Trigonal AgPdCrF6 from first principles

The starting structure is that of LiPdAlF6 (P-31c), with Al replaced by Cr, and Li replaced by Ag.

VASP relaxed the atoms and the lattice in PBE+U, with PBE PAW potentials (F, Cr_pv, Pd, Ag), a 520 eV cutoff, Gaussian smearing of 0.05 eV, U = 3.7 eV on Cr d and 5×5×3 k-points along the computed cell's own vectors. r2SCAN was run once at that geometry, with no U, from the same starting spins. Its potential for Cr has the 3p shell in the core. The spins are collinear and spin–orbit coupling is left out, so no moment has an orbital part. An atom's moment is the part within a sphere round it, so the atoms' moments needn't add up to the cell's. In a test, such moments on V to Ni lay typically 0.2 to 0.4 μB from measured ordered moments. In a test, a search of spin orders like the one below ended with antiparallel spins for three in four known antiferromagnets, and with parallel ones for seven in eight ferromagnets.

Computing times, on virtual CPUs of a shared Intel Xeon server
Method | k-points | Work | Runs | Total CPU time
PBE+U (VASP) | 5×5×3 | 1 cell of 18 atoms, relaxed | 3 | 1.7 h
r2SCAN (VASP) | 5×5×3 | 1 cell of 18 atoms, fixed geometry | 1 | 4.9 h
A total includes any relaxation, mostly from another method's geometry, and further runs for band edges, spin states, other properties or references, whose cells and meshes can differ.

The PBE+U formation energy is against the pure elements, each relaxed by the same method but with no U on Cr. It includes the fitted corrections of Wang et al. (2021) that the Materials Project uses: −0.462 eV for each F and −1.999 eV for each Cr. In a test on known compounds, such values lay typically 0.05 eV per atom from measured enthalpies, and over 0.18 in one case of ten. It doesn't show whether the crystal is stable against other compounds.

The crystal is trigonal (P-31c). Its 18-atom cell in JSON:
{"lattice_angstrom": [[5.6606, 0.0, 0.0], [-2.8303, 4.9022, 0.0], [0.0, 0.0, 8.9971]], "species": ["F", "F", "F", "F", "F", "F", "F", "F", "F", "F", "F", "F", "Cr", "Cr", "Pd", "Pd", "Ag", "Ag"], "fractional": [[0.3703, 0.3111, 0.1262], [0.6297, 0.9408, 0.6262], [0.0592, 0.6889, 0.6262], [0.3111, 0.3703, 0.6262], [0.6889, 0.6297, 0.3738], [0.6889, 0.0592, 0.1262], [0.9408, 0.6297, 0.1262], [0.9408, 0.3111, 0.3738], [0.3111, 0.9408, 0.8738], [0.3703, 0.0592, 0.3738], [0.6297, 0.6889, 0.8738], [0.0592, 0.3703, 0.8738], [0.6667, 0.3333, 0.25], [0.3333, 0.6667, 0.75], [0.0, 0.0, 0.0], [0.0, 0.0, 0.5], [0.3333, 0.6667, 0.25], [0.6667, 0.3333, 0.75]]}

Spin moments in μB, in the same order of atoms:
PBE+U: −0.06 −0.06 −0.06 −0.06 −0.06 −0.06 −0.06 −0.06 −0.06 −0.06 −0.06 −0.06 2.88 2.88 −1.45 −1.45 −0.09 −0.09
r2SCAN: 0.06 0.06 0.06 0.06 0.06 0.06 0.06 0.06 0.06 0.06 0.06 0.06 2.92 2.92 1.56 1.56 0.06 0.06

Property | Method and value
Net spin moment of the 18-atom cell | PBE+U gives 2.00 μB, r2SCAN gives 10.00 μB
Formation energy | PBE+U gives −2.049 eV/atom
Volume | PBE+U gives 13.87 Å³ per atom

In PBE+U the state given has antiparallel spins that don't cancel, and a gap at the computed k-points. Its spins started with sizes of 4 μB on Cr. The crystal was first relaxed from a start with parallel spins, and one other pattern of signs was then tried at that geometry. The first state is the one given. The other had antiparallel spins that cancel, and lay 492 meV per atom of Cr above it. An order that wasn't tried may lie lower. The relaxation kept the symmetry of the atoms and their starting spins. Any distortions of under 0.02 Å were then averaged out. r2SCAN reached another spin state than PBE+U did.